Relaxed structures: SrSnO3

In SrSnO3, every Sn atom was replaced by Ti or Zr. Each began in the structure of SrSnO3, and the atoms and the lattice relaxed within its symmetry.

SrSnO3 (I4/mcm), unstable to distortion according to a learned potential, relaxed in PBEsol:
{"group": "I4/mcm", "cell": {"a": 5.661, "c": 8.242}, "sites": [["O", "4a", 0, 0, 0.25], ["O", "8h", 0.1924, 0.3076, 0.5], ["Sn", "4c", 0, 0, 0], ["Sr", "4b", 0, 0.5, 0.25]]}

SrZrO3 (I4/mcm), unstable to distortion according to a learned potential, relaxed in PBEsol:
{"group": "I4/mcm", "cell": {"a": 5.736, "c": 8.324}, "sites": [["O", "4a", 0, 0, 0.25], ["O", "8h", 0.1893, 0.3107, 0.5], ["Sr", "4b", 0, 0.5, 0.25], ["Zr", "4c", 0, 0, 0]]}

SrTiO3 (I4/mcm), held on the lattice of SrSnO3, relaxed in PBEsol:
{"group": "I4/mcm", "cell": {"a": 5.661, "c": 8.242}, "sites": [["O", "4a", 0, 0, 0.25], ["O", "8h", 0.238, 0.262, 0.5], ["Sr", "4b", 0, 0.5, 0.25], ["Ti", "4c", 0, 0, 0]]}
